Relaxed structures: AlVSe2S2

Sheets with different numbers of (100) layers were taken from layered AlVSe2S2, stacked as in the bulk. Indices refer to the conventional cell of the ordered crystal (Pm). Each sheet stands free in vacuum, and its atoms and in-plane lattice relaxed.

AlVSe2S2 (Pm), spin-polarized, relaxed in PBE+D3(BJ) (GPAW):
{"group": "Pm", "cell": {"a": 5.752, "b": 3.293, "c": 6.024, "beta": 90.53}, "sites": [["Al", "1b", 0.9897, 0.5, 0.5056], ["S", "1a", 0.7556, 0, 0.6693], ["S", "1b", 0.7599, 0.5, 0.1683], ["Se", "1a", 0.2571, 0, 0.3225], ["Se", "1b", 0.264, 0.5, 0.8459], ["V", "1a", 0.9738, 0, 0.9884]]}

A sheet of AlVSe2S2 (Pm), 1 layer, spin-polarized, relaxed in PBE+D3(BJ) (GPAW):
6
Lattice="6.0093 0 0 0 3.2927 0 0 0 15.9223" pbc="T T F"
S 1.996 0 6.497
S 4.974 1.646 6.508
V 0.067 0 7.715
Al 2.973 1.646 7.871
Se 4.093 0 9.416
Se 0.92 1.646 9.419

A sheet of AlVSe2S2 (Pm), 2 layers, spin-polarized, relaxed in PBE+D3(BJ) (GPAW):
12
Lattice="6.0096 0 0 0 3.2928 0 0 0 21.6844" pbc="T T F"
S 1.988 0 6.464
S 4.978 1.646 6.476
V 0.061 0 7.703
Al 2.975 1.646 7.819
Se 4.091 0 9.37
Se 0.934 1.646 9.387
S 2.044 0 12.298
S 5.034 1.646 12.307
V 0.119 0 13.515
Al 3.024 1.646 13.668
Se 4.152 0 15.202
Se 0.983 1.646 15.217
